Computed properties of FeCo7 (Cmm2)

The starting structure is that of Co (P6_3/mmc), with 1/8 of the Co replaced by Fe in one ordered arrangement.

Method
VASP relaxed the cell in PBE, with PBE PAW potentials (Fe, Co), a 450 eV cutoff, Gaussian smearing of 0.1 eV. A copy was also relaxed with the machine-learned potential MACE-MPA-0.

Computing times, on virtual CPUs of a shared server
Method | k-points | One run
PBE (VASP) | 9×9×9 | 4.7 min on 4 CPUs
MACE-MPA-0 | n/a | under 1 s on 1 CPU
One run is the wall time to compute the 8-atom cell from scratch, at fixed geometry with those k-points, plus any analysis of its bands, orbitals and charges, which differs between methods.

The density of states is a broadened average over interpolated bands, and can be 20% or more from the value at the Fermi level itself. The spins were started parallel, and another order may lie lower.

Structure
The crystal is orthorhombic, Cmm2 (No. 35), with a = 4.988 Å, b = 8.130 Å, c = 4.314 Å. Its sites are Fe 2a (0, 0, 0.167); Co 4d (0.249, 0, 0.667), 4e (0, 0.255, 0.832), 2b (0, 1/2, 0.167), 4c (1/4, 1/4, 0.334).

Stability
At 0 K, MACE-MPA-0 finds no imaginary vibration in a supercell of 64 atoms.

Properties
Property | PBE | MACE-MPA-0
Formation energy (eV/atom) | 0.014 | 0.009
Spin moment per atom (μB) | 1.70 | n/a
Volume per atom (Å³) | 10.93 | 11.03
Bulk modulus (GPa) | n/a | 181
Density of states at E_F (states/eV per atom) | 0.88 | n/a

It has no band gap in PBE, and the states at the Fermi level are mainly Co d.